Tl5F3Br2 (C2/m)

The starting structure is a calculated one from the Alexandria database (agm005592226).

How was it computed?
We optimised the atoms and lattice with plane-wave PBEsol, keeping the symmetry. We then ran the hybrid HSE06 and the hybrid HSE03+SOC on the result. For comparison we relaxed it with the machine-learned potential PET-MAD-S 1.6.

Computing times, on virtual CPUs of a shared AMD EPYC server
Method | k-points | One run
PBEsol | 6×6×6 | 61 s on 1 CPU
r2SCAN | 6×6×6 | 60 s on 1 CPU
HSE03+SOC | 3×3×3 | 1.9 min on 4 CPUs
HSE06 | 4×4×4 | 74 s on 2 CPUs
PET-MAD-S 1.6 | n/a | under 1 s on 1 CPU
One run is the wall time to compute the 10-atom cell from scratch, at fixed geometry with those k-points, plus any analysis of its bands, orbitals and charges, which differs between methods. Semilocal runs correct the energies, forces and stresses of HSE06 for a coarse k-mesh, and a single run's time leaves them out.

The formation energy's elemental references include the Br2 molecule. HSE03 is the screened hybrid HSE with about the range that was first printed for it, which is shorter than HSE06's. The HSE06 k-mesh is coarse, which can put its gap about 0.05 eV off.

Where are the atoms?
Monoclinic, C2/m (No. 12), with a = 14.816 Å, b = 4.281 Å, c = 9.860 Å, β = 116.8°
F 2d (0, 1/2, 1/2), 4i (0.0676, 0, 0.790)
Br 4i (0.6589, 0, 0.242)
Tl 2a (0, 0, 0), 4i (0.1011, 0, 0.435), 4i (0.3457, 0, 0.228)

What is known of its stability?
At 0 K, PBEsol finds no imaginary vibration at the zone centre.

What does the calculation predict?
Property | Method and value
Band gap (eV) | PBEsol gives 2.09, HSE06 gives 2.90, HSE03+SOC gives 2.54
Formation energy (eV/atom) | PBEsol gives −1.320, PET-MAD-S 1.6 gives −1.547
Volume per atom (Å³) | PBEsol gives 27.91, PET-MAD-S 1.6 gives 28.81
Bulk modulus (GPa) | PBEsol gives 14, PET-MAD-S 1.6 gives 10
Harmonic-mean electron mass (m_e) | HSE06 gives 0.481
Harmonic-mean hole mass (m_e) | PBEsol gives 0.76, HSE06 gives 0.72
Shear modulus (GPa) | PBEsol gives 4, PET-MAD-S 1.6 gives 4
Debye temperature from elasticity (K) | PBEsol gives 86, PET-MAD-S 1.6 gives 84

In PBEsol the gap is indirect; the valence edge is mainly Br p and Tl s; the conduction edge is mainly Tl p.